Relaxed structures: InGaN2

The outermost plane of In on both faces of a (11-20) film of InGaN2 was replaced by Al, Sc or Y. The film has 20 atoms in its cell. They relaxed, at the in-plane lattice that an earlier step gave it.

A (11-20) film of InGaN2, about 8 Å thick (on the ordered crystal's own axes), relaxed in LDA (Quantum ESPRESSO):
20
Lattice="5.449 0 0 0 5.7479 0 0 0 19.6483" pbc="T T F"
N 3.568 4.849 6.345
In 2.656 3.024 6.521
N 0.632 2.904 6.682
Ga 5.301 4.572 6.864
In 2.724 0.001 8.062
N 3.52 1.928 8.099
N 0.581 0.006 8.209
Ga 5.443 1.891 8.175
N 0.551 2.852 9.824
In 2.706 2.864 9.824
N 3.497 4.817 9.824
Ga 5.426 4.764 9.824
N 0.581 0.006 11.44
N 3.52 1.928 11.55
Ga 5.443 1.891 11.473
In 2.724 0.001 11.586
Ga 5.301 4.572 12.784
N 0.632 2.904 12.966
In 2.656 3.024 13.127
N 3.568 4.849 13.304

A (11-20) film of InGaN2, about 8 Å thick (on the ordered crystal's own axes), with Al for the outermost In, relaxed in LDA (Quantum ESPRESSO):
20
Lattice="5.449 0 0 0 5.7479 0 0 0 19.9592" pbc="T T F"
N 3.53 4.607 6.652
N 0.862 2.971 6.983
Al 2.647 3.084 6.98
Ga 5.305 4.515 7.055
In 2.694 0.027 8.193
N 3.486 1.974 8.185
Ga 5.433 1.912 8.321
N 0.542 0.031 8.358
N 0.505 2.864 9.98
In 2.681 2.887 9.98
Ga 5.39 4.793 9.98
N 3.455 4.858 9.98
N 0.542 0.031 11.602
Ga 5.433 1.912 11.638
In 2.694 0.027 11.766
N 3.486 1.974 11.774
Ga 5.305 4.515 12.904
N 0.862 2.971 12.976
Al 2.647 3.084 12.979
N 3.53 4.607 13.307

A (11-20) film of InGaN2, about 8 Å thick (on the ordered crystal's own axes), with Sc for the outermost In, relaxed in LDA (Quantum ESPRESSO):
20
Lattice="5.449 0 0 0 5.7479 0 0 0 19.9592" pbc="T T F"
Sc 2.73 2.892 6.572
N 3.522 4.71 6.585
N 0.787 2.982 6.938
Ga 5.286 4.563 7.076
In 2.695 0.005 8.215
N 3.485 1.973 8.221
Ga 5.421 1.934 8.345
N 0.55 0.05 8.371
N 0.522 2.892 9.98
In 2.684 2.886 9.98
N 3.471 4.847 9.98
Ga 5.399 4.804 9.98
N 0.55 0.05 11.588
Ga 5.421 1.934 11.614
In 2.695 0.005 11.744
N 3.485 1.973 11.738
Ga 5.286 4.563 12.883
N 0.787 2.982 13.021
Sc 2.73 2.892 13.387
N 3.522 4.71 13.374

A (11-20) film of InGaN2, about 8 Å thick (on the ordered crystal's own axes), with Y for the outermost In, relaxed in LDA (Quantum ESPRESSO):
20
Lattice="5.449 0 0 0 5.7479 0 0 0 19.9592" pbc="T T F"
Y 2.787 2.802 6.376
N 3.529 4.814 6.517
N 0.693 2.961 6.86
Ga 5.282 4.593 7.055
N 3.484 1.964 8.246
In 2.705 5.741 8.224
Ga 5.419 1.94 8.343
N 0.559 0.049 8.37
N 0.532 2.897 9.98
In 2.688 2.878 9.98
N 3.483 4.835 9.98
Ga 5.409 4.803 9.98
N 0.559 0.049 11.589
Ga 5.419 1.94 11.617
N 3.484 1.964 11.713
In 2.705 5.741 11.735
Ga 5.282 4.593 12.905
N 0.693 2.961 13.099
N 3.529 4.814 13.443
Y 2.787 2.802 13.583
